Relaxed structures: Zr2PtS6

Biaxial strain was applied to Zr2PtS6 in the (0001) plane. Positive strain is tensile. The atoms and the rest of the lattice relaxed, so that the only stress is the imposed one.

Zr2PtS6 (P-31m), relaxed in HSE06+D3 (VASP):
{"group": "P-31m", "cell": {"a": 6.156, "c": 6.092}, "sites": [["Pt", "1a", 0, 0, 0], ["S", "6k", 0, 0.3154, 0.7646], ["Zr", "2c", "1/3", "2/3", 0]]}

Zr2PtS6 (P-31m), relaxed in rev-vdW-DF2 (VASP):
{"group": "P-31m", "cell": {"a": 6.143, "c": 5.962}, "sites": [["Pt", "1a", 0, 0, 0], ["S", "6k", 0, 0.3183, 0.2466], ["Zr", "2c", "1/3", "2/3", 0]]}

Zr2PtS6 (P-31m), relaxed in LDA (Quantum ESPRESSO):
{"group": "P-31m", "cell": {"a": 6.041, "c": 5.829}, "sites": [["Pt", "1a", 0, 0, 0], ["S", "6k", 0, 0.3175, 0.2504], ["Zr", "2c", "1/3", "2/3", 0]]}

Zr2PtS6 (P-31m), relaxed in vdW-DF3-opt1 (Quantum ESPRESSO):
{"group": "P-31m", "cell": {"a": 6.118, "c": 5.928}, "sites": [["Pt", "1a", 0, 0, 0], ["S", "6k", 0, 0.3183, 0.2476], ["Zr", "2c", "1/3", "2/3", 0]]}

Zr2PtS6 (P-31m), -1% biaxial strain in the (0001) plane, relaxed in HSE06+D3 (VASP):
{"group": "P-31m", "cell": {"a": 6.094, "c": 6.141}, "sites": [["Pt", "1a", 0, 0, 0], ["S", "6k", 0, 0.3159, 0.7633], ["Zr", "2c", "1/3", "2/3", 0]]}

Zr2PtS6 (P-31m), -1% biaxial strain in the (0001) plane, relaxed in rev-vdW-DF2 (VASP):
{"group": "P-31m", "cell": {"a": 6.082, "c": 6.005}, "sites": [["Pt", "1a", 0, 0, 0], ["S", "6k", 0, 0.3189, 0.7518], ["Zr", "2c", "1/3", "2/3", 0]]}

Zr2PtS6 (P-31m), -1% biaxial strain in the (0001) plane, relaxed in r2SCAN+D3(BJ) (VASP):
{"group": "P-31m", "cell": {"a": 6.109, "c": 6.004}, "sites": [["Pt", "1a", 0, 0, 0], ["S", "6k", 0, 0.3171, 0.7564], ["Zr", "2c", "1/3", "2/3", 0]]}

Zr2PtS6 (P-31m), -1% biaxial strain in the (0001) plane, relaxed in LDA (Quantum ESPRESSO):
{"group": "P-31m", "cell": {"a": 5.981, "c": 5.873}, "sites": [["Pt", "1a", 0, 0, 0], ["S", "6k", 0, 0.3181, 0.748], ["Zr", "2c", "1/3", "2/3", 0]]}

Zr2PtS6 (P-31m), -1% biaxial strain in the (0001) plane, relaxed in vdW-DF3-opt1 (Quantum ESPRESSO):
{"group": "P-31m", "cell": {"a": 6.057, "c": 5.972}, "sites": [["Pt", "1a", 0, 0, 0], ["S", "6k", 0, 0.3189, 0.7509], ["Zr", "2c", "1/3", "2/3", 0]]}

Zr2PtS6 (P-31m), +1% biaxial strain in the (0001) plane, relaxed in HSE06+D3 (VASP):
{"group": "P-31m", "cell": {"a": 6.217, "c": 6.053}, "sites": [["Pt", "1a", 0, 0, 0], ["S", "6k", 0, 0.3148, 0.7665], ["Zr", "2c", "1/3", "2/3", 0]]}

Zr2PtS6 (P-31m), +1% biaxial strain in the (0001) plane, relaxed in rev-vdW-DF2 (VASP):
{"group": "P-31m", "cell": {"a": 6.205, "c": 5.916}, "sites": [["Pt", "1a", 0, 0, 0], ["S", "6k", 0, 0.3177, 0.7548], ["Zr", "2c", "1/3", "2/3", 0]]}

Zr2PtS6 (P-31m), +1% biaxial strain in the (0001) plane, relaxed in r2SCAN+D3(BJ) (VASP):
{"group": "P-31m", "cell": {"a": 6.233, "c": 5.918}, "sites": [["Pt", "1a", 0, 0, 0], ["S", "6k", 0, 0.316, 0.2404], ["Zr", "2c", "1/3", "2/3", 0]]}

Zr2PtS6 (P-31m), +1% biaxial strain in the (0001) plane, relaxed in LDA (Quantum ESPRESSO):
{"group": "P-31m", "cell": {"a": 6.102, "c": 5.786}, "sites": [["Pt", "1a", 0, 0, 0], ["S", "6k", 0, 0.3168, 0.2487], ["Zr", "2c", "1/3", "2/3", 0]]}

Zr2PtS6 (P-31m), +1% biaxial strain in the (0001) plane, relaxed in vdW-DF3-opt1 (Quantum ESPRESSO):
{"group": "P-31m", "cell": {"a": 6.179, "c": 5.882}, "sites": [["Pt", "1a", 0, 0, 0], ["S", "6k", 0, 0.3177, 0.2461], ["Zr", "2c", "1/3", "2/3", 0]]}

Zr2PtS6 (P-31m), +2% biaxial strain in the (0001) plane, relaxed in HSE06+D3 (VASP):
{"group": "P-31m", "cell": {"a": 6.279, "c": 6.007}, "sites": [["Pt", "1a", 0, 0, 0], ["S", "6k", 0, 0.3143, 0.2319], ["Zr", "2c", "1/3", "2/3", 0]]}

Zr2PtS6 (P-31m), +2% biaxial strain in the (0001) plane, relaxed in rev-vdW-DF2 (VASP):
{"group": "P-31m", "cell": {"a": 6.266, "c": 5.87}, "sites": [["Pt", "1a", 0, 0, 0], ["S", "6k", 0, 0.3171, 0.2436], ["Zr", "2c", "1/3", "2/3", 0]]}

Zr2PtS6 (P-31m), +2% biaxial strain in the (0001) plane, relaxed in r2SCAN+D3(BJ) (VASP):
{"group": "P-31m", "cell": {"a": 6.295, "c": 5.874}, "sites": [["Pt", "1a", 0, 0, 0], ["S", "6k", 0, 0.3154, 0.2388], ["Zr", "2c", "1/3", "2/3", 0]]}

Zr2PtS6 (P-31m), +2% biaxial strain in the (0001) plane, relaxed in LDA (Quantum ESPRESSO):
{"group": "P-31m", "cell": {"a": 6.162, "c": 5.741}, "sites": [["Pt", "1a", 0, 0, 0], ["S", "6k", 0, 0.3161, 0.753], ["Zr", "2c", "1/3", "2/3", 0]]}

Zr2PtS6 (P-31m), +2% biaxial strain in the (0001) plane, relaxed in vdW-DF3-opt1 (Quantum ESPRESSO):
{"group": "P-31m", "cell": {"a": 6.24, "c": 5.837}, "sites": [["Pt", "1a", 0, 0, 0], ["S", "6k", 0, 0.317, 0.7555], ["Zr", "2c", "1/3", "2/3", 0]]}

Zr2PtS6 (P-31m), +2% biaxial strain in the (0001) plane, other dimensions held, relaxed in HSE06+D3 (VASP):
{"group": "P-31m", "cell": {"a": 6.279, "c": 6.098}, "sites": [["Pt", "1a", 0, 0, 0], ["S", "6k", 0, 0.3142, 0.2287], ["Zr", "2c", "1/3", "2/3", 0]]}

Zr2PtS6 (P-31m), +2% biaxial strain in the (0001) plane, other dimensions held, relaxed in rev-vdW-DF2 (VASP):
{"group": "P-31m", "cell": {"a": 6.266, "c": 5.961}, "sites": [["Pt", "1a", 0, 0, 0], ["S", "6k", 0, 0.3169, 0.2403], ["Zr", "2c", "1/3", "2/3", 0]]}

Zr2PtS6 (P-31m), +2% biaxial strain in the (0001) plane, other dimensions held, relaxed in r2SCAN+D3(BJ) (VASP):
{"group": "P-31m", "cell": {"a": 6.295, "c": 5.962}, "sites": [["Pt", "1a", 0, 0, 0], ["S", "6k", 0, 0.3153, 0.2357], ["Zr", "2c", "1/3", "2/3", 0]]}

Zr2PtS6 (P-31m), +2% biaxial strain in the (0001) plane, other dimensions held, relaxed in LDA (Quantum ESPRESSO):
{"group": "P-31m", "cell": {"a": 6.162, "c": 5.831}, "sites": [["Pt", "1a", 0, 0, 0], ["S", "6k", 0, 0.3159, 0.7565], ["Zr", "2c", "1/3", "2/3", 0]]}

Zr2PtS6 (P-31m), +2% biaxial strain in the (0001) plane, other dimensions held, relaxed in vdW-DF3-opt1 (Quantum ESPRESSO):
{"group": "P-31m", "cell": {"a": 6.24, "c": 5.927}, "sites": [["Pt", "1a", 0, 0, 0], ["S", "6k", 0, 0.3169, 0.7589], ["Zr", "2c", "1/3", "2/3", 0]]}
